Crystal record: Eu2Pd3 (Immm)

This crystal was derived from Sr2Pd3 (Immm) by replacing Sr by Eu.

We optimised the atoms and lattice with plane-wave PBEsol in our DFT code, keeping the symmetry. We then ran rev-vdW-DF2+U (VASP; U = 6 eV on Eu f) on the result. For comparison we relaxed it with the hybrid HSE06 (our DFT code).

Computing times, on virtual CPUs of a shared AMD EPYC server
Method | k-points | One run
PBEsol (our DFT code) | 10×10×10 | 2 min on 1 CPU
rev-vdW-DF2+U (VASP) | 10×10×10 | not given
r2SCAN (our DFT code) | 10×10×10 | 1.8 min on 2 CPUs
HSE06 (our DFT code) | 8×8×8 | 52 s on 16 CPUs
HISS (our DFT code) | 8×8×8 | 58 s on 16 CPUs
One run is the wall time to compute the 5-atom cell from scratch, at fixed geometry with those k-points, plus any analysis of its bands, orbitals and charges, which differs between methods.

PBEsol: Without U the 4f levels lie too near the Fermi level. HSE06: An open 4f shell can settle in one of several states, which need not be the lowest. rev-vdW-DF2+U: An open 4f shell can settle in one of several states. HSE06 tends to make a metal's bands too wide and its moments too large, so a GGA is often nearer to measurement. Bulk Eu2Pd3 was computed with parallel spins. At its relaxed geometry under PBEsol, the lower of two antiparallel starts ends within 15 meV per magnetic atom, so the true order is left open.

Method | Formation energy (eV/atom) | Spin moment per atom (μB) | Volume per atom (Å³) | Bulk modulus (GPa)
PBEsol | −0.690 | 2.76 | 21.20 | 86
HSE06 | −0.763 | 2.84 | 23.02 | n/a
rev-vdW-DF2+U | n/a | 2.82 | n/a | n/a

It has no band gap in PBEsol, and the states at the Fermi level are mainly Eu f. It has none in HSE06 or HISS either.

At 0 K, PBEsol finds no imaginary vibration at the zone centre.

data_Eu2Pd3
_symmetry_space_group_name_H-M 'Immm'
_symmetry_Int_Tables_number 71
_cell_length_a 4.535
_cell_length_b 5.512
_cell_length_c 8.482
_cell_angle_alpha 90
_cell_angle_beta 90
_cell_angle_gamma 90
loop_
_atom_site_label
_atom_site_fract_x
_atom_site_fract_y
_atom_site_fract_z
Eu1 0 0 0.3022
Pd1 0.5 0 0
Pd2 0 0.2594 0